Computed properties of Sr2Ca2Cd2As2SbP (Cm)

This crystal was derived from SrCaMgAsSb (Cmc21) by replacing Mg by Cd, then replacing 50% of the Sb by P in an ordered pattern.

Our DFT code relaxed the cell in HSE06, with our DFT code's soft PAW datasets, plane waves to 420 eV, Gaussian smearing of 0.02 eV, and energies, forces and stresses corrected to twice the k-points along each axis by r2SCAN's change. A copy was also relaxed with r2SCAN (our DFT code).

Computing times, on virtual CPUs of a shared AMD EPYC server
Method | k-points | One run
HSE06 (our DFT code) | 5×3×5 | 2.3 min on 4 CPUs
r2SCAN (our DFT code) | 6×4×6 | 3 min on 1 CPU
LAK (VASP) | 6×4×6 | not given
HISS+SOC (our DFT code) | 4×3×4 | 4.6 min on 16 CPUs
One run is the wall time to compute the 10-atom cell from scratch, at fixed geometry with those k-points, plus any analysis of its bands, orbitals and charges, which differs between methods. Semilocal runs correct the energies, forces and stresses of HSE06 (our DFT code) and HISS+SOC (our DFT code) for a coarse k-mesh, and a single run's time leaves them out.

Spin-orbit coupling is left out of the properties listed below, though the crystal holds Sb. The formation energy's elemental references include orthorhombic P.

Band gap (eV): HSE06 gives 1.24, r2SCAN gives 1.02
Formation energy (eV/atom): HSE06 gives −1.032, r2SCAN gives −1.101
Volume per atom (Å³): HSE06 gives 27.79, r2SCAN gives 27.70
Harmonic-mean electron mass (m_e): r2SCAN gives 0.154

In HSE06 the gap is direct. WC in the program Quantum ESPRESSO disagrees on the band gap, giving 0.50 eV. SOGGA typically makes a semiconductor's gap 1.2 eV too narrow. SOGGA in the program VASP disagrees on the band gap, giving 0.60 eV.

At 0 K, HSE06 finds no imaginary vibration at the zone centre. Its HSE06 energy of mixing from SrCaCdAsSb and SrCaCdAsP in the Cmc21 structure is +14 meV/atom.

The crystal is monoclinic (Cm). Its primitive cell in POSCAR format:
Sr2Ca2Cd2As2SbP
1.0
-4.4326 0 0
0 -7.293 0.039
-2.2163 -0.0447 8.5961
Cd Ca As Sr P Sb
2 2 2 2 1 1
Direct
0.4028 0.7011 0.1944
0.5953 0.1792 0.8093
0.0265 0.8663 0.947
0.9653 0.3474 0.0695
0.1733 0.0792 0.6534
0.8286 0.5868 0.3429
0.2051 0.518 0.5897
0.7991 0.0193 0.4018
0.4405 0.064 0.119
0.5635 0.5694 0.8731